Monoclinic In2Al3NP4 from first principles

This crystal was built from In2Ga3NP4 (Cm; itself made from GaP by substitution) by replacing Ga by Al.

Method
PBEsol: plane-wave DFT (VASP), gave the structure
HSE06@PBE: hybrid DFT (GPAW), at the PBEsol geometry
PET-OMat-S: machine-learned potential, relaxed for itself
r2SCAN: meta-GGA DFT (VASP), at the PBEsol geometry

Computing times, on virtual CPUs of a shared server
Method | k-points | One run
PBEsol (VASP) | 8×8×8 | not given
r2SCAN (VASP) | 8×8×8 | not given
HSE06@PBE (GPAW) | 5×5×5 | 38 min on 8 CPUs
PET-OMat-S | n/a | under 1 s on 1 CPU
One run is the wall time to compute the 10-atom cell from scratch, at fixed geometry with those k-points, plus any analysis of its bands, orbitals and charges, which differs between methods.

The formation energy's elemental references include orthorhombic P.

Properties
Property | Method and value
Band gap (eV) | PBEsol gives 0.62, HSE06@PBE gives 1.37, r2SCAN gives 1.05
Formation energy (eV/atom) | PBEsol gives −0.378, PET-OMat-S gives −0.399
Volume per atom (Å³) | PBEsol gives 19.83, PET-OMat-S gives 20.41
Bulk modulus (GPa) | PET-OMat-S gives 81
Harmonic-mean electron mass (m_e) | PBEsol gives 0.159
Harmonic-mean hole mass (m_e) | PBEsol gives 0.43

In PBEsol the gap is indirect; the valence edge is mainly P p.

Stability
At 0 K, PET-OMat-S finds no imaginary vibration in a supercell of 40 atoms.

Structure
data_In2Al3NP4
_symmetry_space_group_name_H-M 'Cm'
_symmetry_Int_Tables_number 8
_cell_length_a 12.901
_cell_length_b 3.788
_cell_length_c 9.456
_cell_angle_alpha 90
_cell_angle_beta 120.85
_cell_angle_gamma 90
loop_
_atom_site_label
_atom_site_fract_x
_atom_site_fract_y
_atom_site_fract_z
N1 0.622 0 0.678
P1 0.9921 0 0.2516
P2 0.1835 0 0.0242
P3 0.3886 0 0.8495
P4 0.8079 0 0.44
Al1 0.9927 0 0.003
Al2 0.1812 0 0.7699
Al3 0.789 0 0.1801
In1 0.4323 0 0.6169
In2 0.6107 0 0.4368

In has 1 N at 2.21 and 3 P at 2.49 to 2.54 Å.